Relaxed structures: Mg6SeSTe4

One point defect at a time was put into Mg6SeSTe4: Mg vacancy (site 1 of 2); Te vacancy (site 2 of 2); S interstitial. The perfect cell has 36 atoms. Its lattice was held, and the atoms relaxed.

A neutral Mg vacancy (site 1 of 2) in Mg6SeSTe4 (C2/m), 36-atom cell, relaxed in PBEsol (VASP):
35
Lattice="-6.0374 2.8617 6.0896 -6.0374 2.8617 -6.0896 -0.0029 -11.453 0" pbc="T T T"
Te -4.075 -8.606 -3.974
Te -3.978 -2.872 -3.97
Te -7.983 2.878 -4.007
Te -8.113 -2.865 -3.948
Te -5.992 -0.012 -2.066
Te -6.086 -5.718 -2.044
Mg -5.986 -2.855 -1.767
Mg -9.984 2.87 -1.772
Mg -6.095 2.851 -1.762
Mg -1.964 -8.589 -1.744
Mg -10.188 -2.897 -1.724
Mg -2.012 -2.851 -1.739
Se -4.048 -8.575 0
S -0.019 -8.326 0
Mg -8.181 -5.779 0
Mg -0.03 -5.784 0
Mg -3.991 -5.638 0
Se -8.058 -2.857 0
S -4.019 -2.865 0
Mg -3.95 -0.092 0
Mg -8.039 0.053 0
Se -12.057 2.614 0
S -8.037 2.841 0
Mg -1.964 -8.589 1.744
Mg -10.188 -2.897 1.724
Mg -2.012 -2.851 1.739
Mg -5.986 -2.855 1.767
Mg -9.984 2.87 1.772
Mg -6.095 2.851 1.762
Te -6.086 -5.718 2.044
Te -5.992 -0.012 2.066
Te -8.113 -2.865 3.948
Te -4.075 -8.606 3.974
Te -3.978 -2.872 3.97
Te -7.983 2.878 4.007

A neutral Te vacancy (site 2 of 2) in Mg6SeSTe4 (C2/m), 36-atom cell, relaxed in PBEsol (VASP):
35
Lattice="-6.0374 2.8617 6.0896 -6.0374 2.8617 -6.0896 -0.0029 -11.453 0" pbc="T T T"
Te -4.064 -8.583 -4.057
Te -8.015 -2.873 -4.057
Te -6.038 -0.002 -2.153
Te -6.04 -5.728 -2.1
Mg -1.98 -8.594 -1.824
Mg -10.099 -2.862 -1.824
Mg -5.978 -2.855 -1.802
Mg -6.098 2.852 -1.802
Mg -2.202 -2.845 -1.686
Mg -9.874 2.842 -1.686
Se -4.045 -8.582 -0.019
Mg -8.044 -5.835 0
Mg -4.035 -5.622 0
Se -8.034 -2.874 -0.019
S -4.089 -2.89 0.03
S -7.988 2.887 0.03
Mg -7.66 -0.038 0.281
Mg -4.417 0.034 0.281
Mg -1.96 -8.583 1.74
Mg -10.119 -2.873 1.74
Mg -2.06 -2.879 1.77
Mg -5.976 -2.762 1.84
Mg -6.1 2.759 1.84
Mg -10.016 2.876 1.77
Te -9.975 0.002 2.01
Te -2.101 -0.005 2.01
Te -6.04 -5.728 2.076
Te -4.03 -8.649 3.973
Te -8.049 -2.808 3.973
Te -4.001 -2.817 4.003
Te -8.075 2.814 4.003
Mg -6.05 -8.519 6.038
S -6.04 -5.728 6.047
Mg -6.029 -2.937 6.038
Se -6.038 -0.002 5.995

A neutral S interstitial in Mg6SeSTe4 (C2/m), 36-atom cell, relaxed in PBEsol (VASP):
37
Lattice="-6.0374 2.8617 6.0896 -6.0374 2.8617 -6.0896 -0.0029 -11.453 0" pbc="T T T"
Mg -7.83 -0.065 -4.187
Te -4.028 -8.591 -3.981
Te -8.013 -2.998 -4.034
Te -4.026 -2.864 -3.924
Te -6.077 0.131 -2.055
Te -6.018 -5.693 -2.001
Te -2.034 -0.035 -2.001
Mg -6.259 -2.802 -1.902
Mg -1.905 -8.657 -1.798
Mg -6.15 -8.524 -1.798
Mg -10.182 -2.869 -1.801
Mg -9.945 2.864 -1.801
Se -4.028 -8.59 0
S -0.009 -8.637 0
Mg -4.003 -5.951 0
Mg -12.005 -5.732 0
Mg -8.124 -5.731 0
S -3.252 -3.53 0
Se -8.227 -2.812 0
S -4.8 -2.198 0
Mg -12.017 -0.096 0
Mg -8.11 0.087 0
Mg -4.049 0.224 0
Se -11.9 2.807 0
S -8.043 2.91 0
Mg -1.905 -8.657 1.798
Mg -6.15 -8.524 1.798
Mg -10.182 -2.869 1.801
Mg -9.945 2.864 1.801
Mg -6.259 -2.802 1.902
Te -6.018 -5.693 2.001
Te -2.034 -0.035 2.001
Te -6.077 0.131 2.055
Te -4.026 -2.864 3.924
Te -4.028 -8.591 3.981
Te -8.013 -2.998 4.034
Mg -7.83 -0.065 4.187
